Relaxed structures: Mg2RhSn

In Mg2RhSn, one Rh atom in 8 was replaced by Ni, Pd or Au. All runs used one cell of 32 atoms, in which the atoms and the lattice relaxed.

Mg2RhSn (P63/mmc), relaxed in r2SCAN:
{"group": "P6_3/mmc", "cell": {"a": 4.526, "c": 8.659}, "sites": [["Mg", "4f", "1/3", "2/3", 0.5764], ["Rh", "2c", "1/3", "2/3", 0.25], ["Sn", "2b", 0, 0, 0.25]]}

Mg2RhSn (P63/mmc), relaxed in PBEsol:
{"group": "P6_3/mmc", "cell": {"a": 4.515, "c": 8.592}, "sites": [["Mg", "4f", "1/3", "2/3", 0.5757], ["Rh", "2c", "1/3", "2/3", 0.25], ["Sn", "2b", 0, 0, 0.25]]}

Mg2RhSn (P63/mmc), relaxed in r2SCAN+rVV10:
{"group": "P6_3/mmc", "cell": {"a": 4.515, "c": 8.619}, "sites": [["Mg", "4f", "1/3", "2/3", 0.5762], ["Rh", "2c", "1/3", "2/3", 0.25], ["Sn", "2b", 0, 0, 0.25]]}

Mg2RhSn (P63/mmc), relaxed in HSE06:
{"group": "P6_3/mmc", "cell": {"a": 4.516, "c": 8.64}, "sites": [["Mg", "4f", "1/3", "2/3", 0.5758], ["Rh", "2c", "1/3", "2/3", 0.25], ["Sn", "2b", 0, 0, 0.25]]}

Mg2RhSn (P63/mmc), relaxed in HISS:
{"group": "P6_3/mmc", "cell": {"a": 4.502, "c": 8.628}, "sites": [["Mg", "4f", "1/3", "2/3", 0.5764], ["Rh", "2c", "1/3", "2/3", 0.25], ["Sn", "2b", 0, 0, 0.25]]}

Ni substituting for Rh in Mg2RhSn (P63/mmc), 1 in 8, relaxed in r2SCAN:
{"group": "P-6m2", "cell": {"a": 9.031, "c": 8.638}, "sites": [["Mg", "2g", 0, 0, 0.3297], ["Mg", "2i", "2/3", "1/3", 0.1752], ["Mg", "6n", 0.0032, 0.5016, 0.3259], ["Mg", "6n", 0.1655, 0.3311, 0.1736], ["Ni", "1f", "2/3", "1/3", 0.5], ["Rh", "1a", 0, 0, 0], ["Rh", "3j", 0.5001, 0.0002, 0], ["Rh", "3k", 0.166, 0.332, 0.5], ["Sn", "1c", "1/3", "2/3", 0], ["Sn", "1d", "1/3", "2/3", 0.5], ["Sn", "3j", 0.3338, 0.1669, 0], ["Sn", "3k", 0.3417, 0.1708, 0.5]]}

Ni substituting for Rh in Mg2RhSn (P63/mmc), 1 in 8, relaxed in PBEsol:
{"group": "P-6m2", "cell": {"a": 9.013, "c": 8.567}, "sites": [["Mg", "2g", 0, 0, 0.3289], ["Mg", "2i", "2/3", "1/3", 0.1763], ["Mg", "6n", 0.0035, 0.5017, 0.3251], ["Mg", "6n", 0.1655, 0.3311, 0.1743], ["Ni", "1f", "2/3", "1/3", 0.5], ["Rh", "1a", 0, 0, 0], ["Rh", "3j", 0.5001, 0.0002, 0], ["Rh", "3k", 0.166, 0.3319, 0.5], ["Sn", "1c", "1/3", "2/3", 0], ["Sn", "1d", "1/3", "2/3", 0.5], ["Sn", "3j", 0.3338, 0.1669, 0], ["Sn", "3k", 0.3417, 0.1708, 0.5]]}

Ni substituting for Rh in Mg2RhSn (P63/mmc), 1 in 8, relaxed in r2SCAN+rVV10:
{"group": "P-6m2", "cell": {"a": 9.01, "c": 8.598}, "sites": [["Mg", "2g", 0, 0, 0.3295], ["Mg", "2i", "2/3", "1/3", 0.1756], ["Mg", "6n", 0.0031, 0.5016, 0.3257], ["Mg", "6n", 0.1656, 0.3311, 0.1738], ["Ni", "1f", "2/3", "1/3", 0.5], ["Rh", "1a", 0, 0, 0], ["Rh", "3j", 0.5001, 0.0002, 0], ["Rh", "3k", 0.166, 0.332, 0.5], ["Sn", "1c", "1/3", "2/3", 0], ["Sn", "1d", "1/3", "2/3", 0.5], ["Sn", "3j", 0.3338, 0.1669, 0], ["Sn", "3k", 0.3417, 0.1709, 0.5]]}

Ni substituting for Rh in Mg2RhSn (P63/mmc), 1 in 8, relaxed in HSE06:
{"group": "P-6m2", "cell": {"a": 9.013, "c": 8.619}, "sites": [["Mg", "2g", 0, 0, 0.3245], ["Mg", "2h", "1/3", "2/3", 0.171], ["Mg", "6n", 0.0023, 0.5012, 0.3259], ["Mg", "6n", 0.3368, 0.1684, 0.1749], ["Ni", "1a", 0, 0, 0], ["Rh", "1d", "1/3", "2/3", 0.5], ["Rh", "3j", 0.001, 0.5005, 0], ["Rh", "3k", 0.333, 0.1665, 0.5], ["Sn", "1e", "2/3", "1/3", 0], ["Sn", "1f", "2/3", "1/3", 0.5], ["Sn", "3j", 0.1629, 0.3257, 0], ["Sn", "3k", 0.1665, 0.333, 0.5]]}

Pd substituting for Rh in Mg2RhSn (P63/mmc), 1 in 8, relaxed in r2SCAN:
{"group": "P-6m2", "cell": {"a": 9.072, "c": 8.645}, "sites": [["Mg", "2h", "1/3", "2/3", 0.171], ["Mg", "2i", "2/3", "1/3", 0.3255], ["Mg", "6n", 0.1653, 0.3306, 0.3259], ["Mg", "6n", 0.3341, 0.1671, 0.1735], ["Pd", "1d", "1/3", "2/3", 0.5], ["Rh", "1e", "2/3", "1/3", 0], ["Rh", "3j", 0.1669, 0.3337, 0], ["Rh", "3k", 0.3322, 0.1661, 0.5], ["Sn", "1a", 0, 0, 0], ["Sn", "1b", 0, 0, 0.5], ["Sn", "3j", 0.5002, 0.0003, 0], ["Sn", "3k", 0.502, 0.004, 0.5]]}

Pd substituting for Rh in Mg2RhSn (P63/mmc), 1 in 8, relaxed in PBEsol:
{"group": "P-6m2", "cell": {"a": 9.053, "c": 8.574}, "sites": [["Mg", "2g", 0, 0, 0.328], ["Mg", "2h", "1/3", "2/3", 0.1751], ["Mg", "6n", 0.0008, 0.5004, 0.3258], ["Mg", "6n", 0.3361, 0.1681, 0.1748], ["Pd", "1a", 0, 0, 0], ["Rh", "1d", "1/3", "2/3", 0.5], ["Rh", "3j", 0.5005, 0.0011, 0], ["Rh", "3k", 0.3329, 0.1665, 0.5], ["Sn", "1e", "2/3", "1/3", 0], ["Sn", "1f", "2/3", "1/3", 0.5], ["Sn", "3j", 0.1685, 0.337, 0], ["Sn", "3k", 0.1668, 0.3336, 0.5]]}

Pd substituting for Rh in Mg2RhSn (P63/mmc), 1 in 8, relaxed in r2SCAN+rVV10:
{"group": "P-6m2", "cell": {"a": 9.051, "c": 8.604}, "sites": [["Mg", "2g", 0, 0, 0.1746], ["Mg", "2i", "2/3", "1/3", 0.3287], ["Mg", "6n", 0.0027, 0.5013, 0.1743], ["Mg", "6n", 0.1663, 0.3326, 0.3264], ["Pd", "1e", "2/3", "1/3", 0], ["Rh", "1b", 0, 0, 0.5], ["Rh", "3j", 0.1672, 0.3344, 0], ["Rh", "3k", 0.5002, 0.0004, 0.5], ["Sn", "1c", "1/3", "2/3", 0], ["Sn", "1d", "1/3", "2/3", 0.5], ["Sn", "3j", 0.3295, 0.1647, 0], ["Sn", "3k", 0.333, 0.1665, 0.5]]}

Pd substituting for Rh in Mg2RhSn (P63/mmc), 1 in 8, relaxed in HSE06:
{"group": "P-6m2", "cell": {"a": 9.055, "c": 8.626}, "sites": [["Mg", "2g", 0, 0, 0.3247], ["Mg", "2i", "2/3", "1/3", 0.1712], ["Mg", "6n", 0.003, 0.5015, 0.3251], ["Mg", "6n", 0.1663, 0.3325, 0.174], ["Pd", "1f", "2/3", "1/3", 0.5], ["Rh", "1a", 0, 0, 0], ["Rh", "3j", 0.5002, 0.0005, 0], ["Rh", "3k", 0.1673, 0.3346, 0.5], ["Sn", "1c", "1/3", "2/3", 0], ["Sn", "1d", "1/3", "2/3", 0.5], ["Sn", "3j", 0.333, 0.1665, 0], ["Sn", "3k", 0.3287, 0.1644, 0.5]]}

Au substituting for Rh in Mg2RhSn (P63/mmc), 1 in 8, relaxed in r2SCAN:
{"group": "P-6m2", "cell": {"a": 9.103, "c": 8.636}, "sites": [["Au", "1a", 0, 0, 0], ["Mg", "2g", 0, 0, 0.3316], ["Mg", "2h", "1/3", "2/3", 0.178], ["Mg", "6n", 0.0008, 0.5004, 0.3272], ["Mg", "6n", 0.3389, 0.1694, 0.1748], ["Rh", "1d", "1/3", "2/3", 0.5], ["Rh", "3j", 0.5013, 0.0026, 0], ["Rh", "3k", 0.3326, 0.1663, 0.5], ["Sn", "1e", "2/3", "1/3", 0], ["Sn", "1f", "2/3", "1/3", 0.5], ["Sn", "3j", 0.1722, 0.3444, 0], ["Sn", "3k", 0.167, 0.334, 0.5]]}

Au substituting for Rh in Mg2RhSn (P63/mmc), 1 in 8, relaxed in PBEsol:
{"group": "P-6m2", "cell": {"a": 9.084, "c": 8.569}, "sites": [["Au", "1d", "1/3", "2/3", 0.5], ["Mg", "2h", "1/3", "2/3", 0.1692], ["Mg", "2i", "2/3", "1/3", 0.3216], ["Mg", "6n", 0.1638, 0.3276, 0.3244], ["Mg", "6n", 0.3343, 0.1671, 0.1735], ["Rh", "1e", "2/3", "1/3", 0], ["Rh", "3j", 0.1671, 0.3341, 0], ["Rh", "3k", 0.3307, 0.1654, 0.5], ["Sn", "1a", 0, 0, 0], ["Sn", "1b", 0, 0, 0.5], ["Sn", "3j", 0.5003, 0.0006, 0], ["Sn", "3k", 0.5054, 0.0107, 0.5]]}

Au substituting for Rh in Mg2RhSn (P63/mmc), 1 in 8, relaxed in r2SCAN+rVV10:
{"group": "P-6m2", "cell": {"a": 9.081, "c": 8.597}, "sites": [["Au", "1b", 0, 0, 0.5], ["Mg", "2g", 0, 0, 0.1687], ["Mg", "2h", "1/3", "2/3", 0.322], ["Mg", "6n", 0.0008, 0.5004, 0.173], ["Mg", "6n", 0.3388, 0.1694, 0.325], ["Rh", "1c", "1/3", "2/3", 0], ["Rh", "3j", 0.3326, 0.1663, 0], ["Rh", "3k", 0.5013, 0.0026, 0.5], ["Sn", "1e", "2/3", "1/3", 0], ["Sn", "1f", "2/3", "1/3", 0.5], ["Sn", "3j", 0.167, 0.334, 0], ["Sn", "3k", 0.1721, 0.3442, 0.5]]}

Au substituting for Rh in Mg2RhSn (P63/mmc), 1 in 8, relaxed in HSE06:
{"group": "P-6m2", "cell": {"a": 9.086, "c": 8.618}, "sites": [["Au", "1a", 0, 0, 0], ["Mg", "2g", 0, 0, 0.3315], ["Mg", "2h", "1/3", "2/3", 0.1788], ["Mg", "6n", 0.0009, 0.5005, 0.3266], ["Mg", "6n", 0.3393, 0.1696, 0.1756], ["Rh", "1d", "1/3", "2/3", 0.5], ["Rh", "3j", 0.5013, 0.0027, 0], ["Rh", "3k", 0.3325, 0.1662, 0.5], ["Sn", "1e", "2/3", "1/3", 0], ["Sn", "1f", "2/3", "1/3", 0.5], ["Sn", "3j", 0.1724, 0.3447, 0], ["Sn", "3k", 0.167, 0.3341, 0.5]]}

Au substituting for Rh in Mg2RhSn (P63/mmc), 1 in 8, relaxed in HISS:
{"group": "P-6m2", "cell": {"a": 9.057, "c": 8.61}, "sites": [["Au", "1f", "2/3", "1/3", 0.5], ["Mg", "2g", 0, 0, 0.3218], ["Mg", "2i", "2/3", "1/3", 0.1678], ["Mg", "6n", 0.006, 0.503, 0.3249], ["Mg", "6n", 0.1662, 0.3324, 0.1729], ["Rh", "1a", 0, 0, 0], ["Rh", "3j", 0.5004, 0.0009, 0], ["Rh", "3k", 0.1679, 0.3359, 0.5], ["Sn", "1c", "1/3", "2/3", 0], ["Sn", "1d", "1/3", "2/3", 0.5], ["Sn", "3j", 0.3326, 0.1663, 0], ["Sn", "3k", 0.322, 0.161, 0.5]]}
